Relaxed structures: InSb

In InSb, a fraction x of the In atoms was replaced by Al. Every composition used one cell of 8 atoms with 4 of these sites, and the atoms and the lattice relaxed.

AlIn3Sb4 (P-43m), relaxed in PBE (Quantum ESPRESSO):
{"group": "P-43m", "cell": {"a": 6.531}, "sites": [["Al", "1a", 0, 0, 0], ["In", "3c", 0, 0.5, 0.5], ["Sb", "4e", 0.2409, 0.2409, 0.7591]]}

AlInSb2 (P-4m2), relaxed in PBE (Quantum ESPRESSO):
{"group": "P-4m2", "cell": {"a": 4.536, "c": 6.432}, "sites": [["Al", "1c", 0.5, 0.5, 0.5], ["In", "1a", 0, 0, 0], ["Sb", "2g", 0, 0.5, 0.2678]]}
